Monoclinic TaWAl4 from first principles

The starting structure is that of TaSi2 (P6_422), with Si replaced by Al and half of the Ta replaced by W in one ordered arrangement.

Structure relaxed by PBE in a DFT program. Relaxed separately: the machine-learned potential PET-MAD-S 1.6 and r2SCAN.

Computing times, on virtual CPUs of a shared Intel Xeon (Granite Rapids) server
Method | k-points | One run
PBE | 7×5×4 | 4 min on 1 CPU
r2SCAN | 7×5×4 | 1.8 min on 1 CPU
PET-MAD-S 1.6 | n/a | under 1 s on 1 CPU
One run is the wall time to compute the 18-atom cell from scratch, at fixed geometry with those k-points, plus any analysis of its bands, orbitals and charges, which differs between methods.

A machine-learned potential finds that this structure, once disturbed, distorts and gains at least 45 meV per atom. The density of states is a broadened average over interpolated bands, and can be 20% or more from the value at the Fermi level itself.

{"space_group": "P2 (No. 3)", "abc_angstrom": [4.956, 6.871, 8.545], "angles": [90, 90.22, 90], "sites": [["Al", "2e", 0.0011, 0.0009, 0.3353], ["Al", "2e", 0.5043, 0.3179, 0.3435], ["Al", "2e", 0.2438, 0.6556, 0.4156], ["Al", "2e", 0.5084, 0.0062, 0.162], ["Al", "2e", 0.0017, 0.3335, 0.8292], ["Al", "2e", 0.2399, 0.6853, 0.0804], ["Ta", "2e", 0.7409, 0.6625, 0.2525], ["Ta", "1c", 0.5, 0.352, 0], ["W", "1b", 0, 0.3329, 0.5], ["W", "1d", 0.5, 0.9781, 0.5], ["W", "1a", 0, 0.0132, 0]]}

Formation energy (eV/atom): PBE gives −0.047, PET-MAD-S 1.6 gives −0.087, r2SCAN gives −0.054
Volume per atom (Å³): PBE gives 16.16, PET-MAD-S 1.6 gives 15.78, r2SCAN gives 15.87
Density of states within 0.4 eV of E_F (states/eV per atom): PBE gives 0.69, r2SCAN gives 0.63

It has no band gap in PBE, and the states at the Fermi level are mainly Ta d and W d. The force field EAM has no result, as it relaxes the crystal to another structure.

At 0 K, PET-MAD-S 1.6 finds it unstable, with imaginary vibration at the zone centre (down to 93i cm⁻¹).